ZrNb3Ta2N6 (P3m1)

This crystal was modelled from ZrNb3Mo2N6 (P3m1; itself made from MoN by substitution) by replacing Mo by Ta.

How was it computed?
We optimised the atoms and lattice with plane-wave PBE in VASP, keeping the symmetry. For comparison we relaxed it with the machine-learned potential SevenNet-l3i5.

Computing times, on virtual CPUs of a shared server
Method | k-points | One run
PBE (VASP) | 13×13×2 | 2.1 min on 8 CPUs
r2SCAN (VASP) | 13×13×2 | 24 min on 4 CPUs
SevenNet-l3i5 | n/a | 1.3 s on 1 CPU
One run is the wall time to compute the 12-atom cell from scratch, at fixed geometry with those k-points, plus any analysis of its bands, orbitals and charges, which differs between methods.

The density of states is a broadened average over interpolated bands, and can be 20% or more from the value at the Fermi level itself.

What does the calculation predict?
Method | Formation energy (eV/atom) | Volume per atom (Å³) | Bulk modulus (GPa) | Density of states within 0.4 eV of E_F (states/eV per atom)
PBE | −1.029 | 11.17 | n/a | 0.35
SevenNet-l3i5 | −1.007 | 11.23 | 300 | n/a

It has no band gap in PBE, and the states at the Fermi level are mainly Nb d and Ta d.

What is known of its stability?
At 0 K, SevenNet-l3i5 finds no imaginary vibration in a supercell of 48 atoms.

Where are the atoms?
The crystal is trigonal (P3m1). Its primitive cell in extended XYZ format, in Å:
12
Lattice="-1.4795 -2.5625 0 2.959 0 0 0 0 17.6715" pbc="T T T"
N 0 -1.708 1.432
N 1.479 -0.854 4.312
N 0 -1.708 7.464
N 1.479 -0.854 10.35
N 0 -1.708 13.257
N 1.479 -0.854 16.209
Zr 0 0 5.903
Nb 0 0 8.869
Nb 0 0 11.792
Nb 0 0 14.711
Ta 0 0 17.644
Ta 0 0 2.921